Hf2ScPdCu2Zn3 (Amm2)

Hf2ScPdCu2Zn3 was modelled from Hf3AuCu2Zn3 (P-62m) by replacing Au by Pd, then replacing 33.3% of the Hf by Sc in an ordered pattern. Relaxed with PBEsol (VASP) in place of PBEsol (GPAW), this cell has proportions that differ by 4%, so its geometry is uncertain.

Method
GPAW relaxed the cell in PBEsol, with GPAW's PBE PAW data sets, plane waves to 550 eV, Gaussian smearing of 0.1 eV. That geometry also served for r2SCAN (VASP). A copy was also relaxed with the machine-learned potential SevenNet-0.

Computing times, on virtual CPUs of a shared Intel Xeon server
Method | k-points | One run
PBEsol (GPAW) | 5×5×10 | 5 min on 6 CPUs
r2SCAN (VASP) | 5×5×10 | not given
MS-PBEl (VASP) | 5×5×10 | not given
SevenNet-0 | n/a | under 1 s on 1 CPU
One run is the wall time to compute the 9-atom cell from scratch, at fixed geometry with those k-points, plus any analysis of its bands, orbitals and charges, which differs between methods.

The density of states is a broadened average over interpolated bands, and can be 20% or more from the value at the Fermi level itself.

Properties
Method | Formation energy (eV/atom) | Volume per atom (Å³) | Bulk modulus (GPa) | Density of states within 0.4 eV of E_F (states/eV per atom)
PBEsol | −0.361 | 15.85 | n/a | 0.74
SevenNet-0 | −0.364 | 16.55 | 117 | n/a
r2SCAN | n/a | n/a | n/a | 0.67

It has no band gap in PBEsol.

Stability
At 0 K, SevenNet-0 finds it unstable, with imaginary vibration in a supercell of 36 atoms (down to 30i cm⁻¹). Its PBEsol energy of mixing from Hf3PdCu2Zn3 and Sc3PdCu2Zn3 in the P-62m structure is +5 meV/atom.

Structure
The crystal is orthorhombic (Amm2). Its primitive cell in POSCAR format:
Hf2ScPdCu2Zn3
1.0
7.0405 -0.0074 0
-3.5266 6.1083 0
0 0 3.3183
Cu Zn Sc Hf Pd
2 3 1 2 1
Direct
0.6663 0.3325 0.5
0.3337 0.6662 0.5
0 0.2811 0.5
0.2815 0.0006 0.5
0.7185 0.7191 0.5
0 0.6076 0
0.6049 0.999 0
0.3951 0.3941 0
0 0.9999 0